Computed properties of Ta3VZr4C4N4 (P3m1)

This crystal was modelled from TaNbCN (P3m1; itself made from TaN by substitution) by replacing Nb by Zr, then replacing 25% of the Ta by V in an ordered pattern.

PBEsol: plane-wave DFT, gave the structure
SevenNet-l3i5: machine-learned potential, relaxed for itself
r2SCAN: meta-GGA DFT, at the PBEsol geometry

Computing times, on virtual CPUs of a shared Intel Xeon (Granite Rapids) server
Method | k-points | One run
PBEsol | 6×6×6 | 2 min on 6 CPUs
r2SCAN | 6×6×6 | 6.9 min on 2 CPUs
SevenNet-l3i5 | n/a | 1.6 s on 1 CPU
One run is the wall time to compute the 16-atom cell from scratch, at fixed geometry with those k-points, plus any analysis of its bands, orbitals and charges, which differs between methods.

The formation energy's elemental references include diamond-cubic C. The spins were started parallel, and another order may lie lower.

Property | PBEsol | SevenNet-l3i5 | r2SCAN
Formation energy (eV/atom) | −0.777 | −0.712 | n/a
Spin moment per atom (μB) | 0.06 | n/a | 0.23
Volume per atom (Å³) | 11.45 | 12.03 | n/a
Bulk modulus (GPa) | n/a | 259 | n/a

It has no band gap in PBEsol, and the states at the Fermi level are mainly Zr d and Ta d. With 7×8×8 k-points in place of 6×6×6, PBEsol converged to another spin state. The hybrid HSE06 in a DFT program has no result, as its electronic state failed the program's own checks.

At 0 K, SevenNet-l3i5 finds no imaginary vibration at the zone centre. Its PBEsol energy of mixing from TaZrCN and VZrCN in the P3m1 structure is +6 meV/atom.

data_Ta3VZr4C4N4
_symmetry_space_group_name_H-M 'P3m1'
_symmetry_Int_Tables_number 156
_cell_length_a 6.08
_cell_length_b 6.08
_cell_length_c 5.724
_cell_angle_alpha 90
_cell_angle_beta 90
_cell_angle_gamma 120
loop_
_atom_site_label
_atom_site_fract_x
_atom_site_fract_y
_atom_site_fract_z
C1 0.3273 0.1637 0.0183
C2 0.3333 0.6667 0.0139
N1 0.3313 0.1657 0.4849
N2 0.3333 0.6667 0.4897
Zr1 0 0 0.7472
Zr2 0.0001 0.5001 0.7509
V1 0 0 0.2421
Ta1 0.5009 0.0018 0.2484